Relaxed structures: Au3CuSn4

A uniaxial stress strained Au3CuSn4 along [001]. Positive strain is tensile. Indices refer to the conventional cell of the ordered crystal (P2/m). On the hexagonal axes of the simpler crystal in which Cu and Au aren't told apart, [001] is of the type <10-10>. The atoms and the rest of the lattice relaxed, so that the only stress is the imposed one.

Au3CuSn4 (P2/m), relaxed in r2SCAN (VASP):
{"group": "P2/m", "cell": {"a": 5.461, "b": 4.336, "c": 7.417, "beta": 90.54}, "sites": [["Au", "1a", 0, 0, 0], ["Au", "1f", 0, 0.5, 0.5], ["Au", "1h", 0.5, 0.5, 0.5], ["Cu", "1d", 0.5, 0, 0], ["Sn", "2m", 0.2539, 0, 0.6731], ["Sn", "2n", 0.2711, 0.5, 0.153]]}

Au3CuSn4 (P2/m), relaxed in LDA (SIESTA):
{"group": "P2/m", "cell": {"a": 5.39, "b": 4.264, "c": 7.29, "beta": 90.52}, "sites": [["Au", "1a", 0, 0, 0], ["Au", "1f", 0, 0.5, 0.5], ["Au", "1h", 0.5, 0.5, 0.5], ["Cu", "1d", 0.5, 0, 0], ["Sn", "2m", 0.255, 0, 0.6732], ["Sn", "2n", 0.27, 0.5, 0.1531]]}

Au3CuSn4 (P2/m), -1% uniaxial strain along [001], relaxed in r2SCAN (VASP):
{"group": "P2/m", "cell": {"a": 5.471, "b": 4.359, "c": 7.344, "beta": 90.57}, "sites": [["Au", "1a", 0, 0, 0], ["Au", "1f", 0, 0.5, 0.5], ["Au", "1h", 0.5, 0.5, 0.5], ["Cu", "1d", 0.5, 0, 0], ["Sn", "2m", 0.2538, 0, 0.6709], ["Sn", "2n", 0.2708, 0.5, 0.151]]}

Au3CuSn4 (P2/m), -1% uniaxial strain along [001], relaxed in PBEsol (VASP):
{"group": "P2/m", "cell": {"a": 5.422, "b": 4.336, "c": 7.302, "beta": 90.51}, "sites": [["Au", "1a", 0, 0, 0], ["Au", "1f", 0, 0.5, 0.5], ["Au", "1h", 0.5, 0.5, 0.5], ["Cu", "1d", 0.5, 0, 0], ["Sn", "2m", 0.254, 0, 0.6708], ["Sn", "2n", 0.2691, 0.5, 0.1515]]}

Au3CuSn4 (P2/m), -1% uniaxial strain along [001], relaxed in LDA (SIESTA):
{"group": "P2/m", "cell": {"a": 5.4, "b": 4.289, "c": 7.217, "beta": 90.56}, "sites": [["Au", "1a", 0, 0, 0], ["Au", "1f", 0, 0.5, 0.5], ["Au", "1h", 0.5, 0.5, 0.5], ["Cu", "1d", 0.5, 0, 0], ["Sn", "2m", 0.2551, 0, 0.6709], ["Sn", "2n", 0.2696, 0.5, 0.151]]}

Au3CuSn4 (P2/m), -2% uniaxial strain along [001], relaxed in r2SCAN (VASP):
{"group": "P2/m", "cell": {"a": 5.482, "b": 4.382, "c": 7.27, "beta": 90.63}, "sites": [["Au", "1a", 0, 0, 0], ["Au", "1f", 0, 0.5, 0.5], ["Au", "1h", 0.5, 0.5, 0.5], ["Cu", "1d", 0.5, 0, 0], ["Sn", "2m", 0.2535, 0, 0.6685], ["Sn", "2n", 0.2704, 0.5, 0.1489]]}

Au3CuSn4 (P2/m), -2% uniaxial strain along [001], relaxed in PBEsol (VASP):
{"group": "P2/m", "cell": {"a": 5.432, "b": 4.358, "c": 7.228, "beta": 90.59}, "sites": [["Au", "1a", 0, 0, 0], ["Au", "1f", 0, 0.5, 0.5], ["Au", "1h", 0.5, 0.5, 0.5], ["Cu", "1d", 0.5, 0, 0], ["Sn", "2m", 0.254, 0, 0.6687], ["Sn", "2n", 0.2687, 0.5, 0.1494]]}

Au3CuSn4 (P2/m), -2% uniaxial strain along [001], relaxed in LDA (SIESTA):
{"group": "P2/m", "cell": {"a": 5.411, "b": 4.312, "c": 7.145, "beta": 90.62}, "sites": [["Au", "1a", 0, 0, 0], ["Au", "1f", 0, 0.5, 0.5], ["Au", "1h", 0.5, 0.5, 0.5], ["Cu", "1d", 0.5, 0, 0], ["Sn", "2m", 0.2552, 0, 0.6686], ["Sn", "2n", 0.2692, 0.5, 0.149]]}

Au3CuSn4 (P2/m), -3% uniaxial strain along [001], relaxed in r2SCAN (VASP):
{"group": "P2/m", "cell": {"a": 5.491, "b": 4.404, "c": 7.196, "beta": 90.71}, "sites": [["Au", "1a", 0, 0, 0], ["Au", "1f", 0, 0.5, 0.5], ["Au", "1h", 0.5, 0.5, 0.5], ["Cu", "1d", 0.5, 0, 0], ["Sn", "2m", 0.2535, 0, 0.6663], ["Sn", "2n", 0.2699, 0.5, 0.1471]]}

Au3CuSn4 (P2/m), -3% uniaxial strain along [001], relaxed in PBEsol (VASP):
{"group": "P2/m", "cell": {"a": 5.441, "b": 4.381, "c": 7.154, "beta": 90.67}, "sites": [["Au", "1a", 0, 0, 0], ["Au", "1f", 0, 0.5, 0.5], ["Au", "1h", 0.5, 0.5, 0.5], ["Cu", "1d", 0.5, 0, 0], ["Sn", "2m", 0.2541, 0, 0.6664], ["Sn", "2n", 0.2682, 0.5, 0.1476]]}

Au3CuSn4 (P2/m), -3% uniaxial strain along [001], relaxed in LDA (SIESTA):
{"group": "P2/m", "cell": {"a": 5.42, "b": 4.335, "c": 7.072, "beta": 90.67}, "sites": [["Au", "1a", 0, 0, 0], ["Au", "1f", 0, 0.5, 0.5], ["Au", "1h", 0.5, 0.5, 0.5], ["Cu", "1d", 0.5, 0, 0], ["Sn", "2m", 0.2553, 0, 0.6663], ["Sn", "2n", 0.2687, 0.5, 0.147]]}

Au3CuSn4 (P2/m), -3% uniaxial strain along [001], other dimensions held, relaxed in r2SCAN (VASP):
{"group": "P2/m", "cell": {"a": 5.46, "b": 4.336, "c": 7.196, "beta": 90.52}, "sites": [["Au", "1a", 0, 0, 0], ["Au", "1f", 0, 0.5, 0.5], ["Au", "1h", 0.5, 0.5, 0.5], ["Cu", "1d", 0.5, 0, 0], ["Sn", "2m", 0.2544, 0, 0.6687], ["Sn", "2n", 0.2704, 0.5, 0.1488]]}

Au3CuSn4 (P2/m), -3% uniaxial strain along [001], other dimensions held, relaxed in PBEsol (VASP):
{"group": "P2/m", "cell": {"a": 5.411, "b": 4.311, "c": 7.154, "beta": 90.46}, "sites": [["Au", "1a", 0, 0, 0], ["Au", "1f", 0, 0.5, 0.5], ["Au", "1h", 0.5, 0.5, 0.5], ["Cu", "1d", 0.5, 0, 0], ["Sn", "2m", 0.2546, 0, 0.6688], ["Sn", "2n", 0.269, 0.5, 0.1493]]}

Au3CuSn4 (P2/m), -3% uniaxial strain along [001], other dimensions held, relaxed in LDA (SIESTA):
{"group": "P2/m", "cell": {"a": 5.39, "b": 4.264, "c": 7.072, "beta": 90.51}, "sites": [["Au", "1a", 0, 0, 0], ["Au", "1f", 0, 0.5, 0.5], ["Au", "1h", 0.5, 0.5, 0.5], ["Cu", "1d", 0.5, 0, 0], ["Sn", "2m", 0.2558, 0, 0.6688], ["Sn", "2n", 0.2695, 0.5, 0.1489]]}
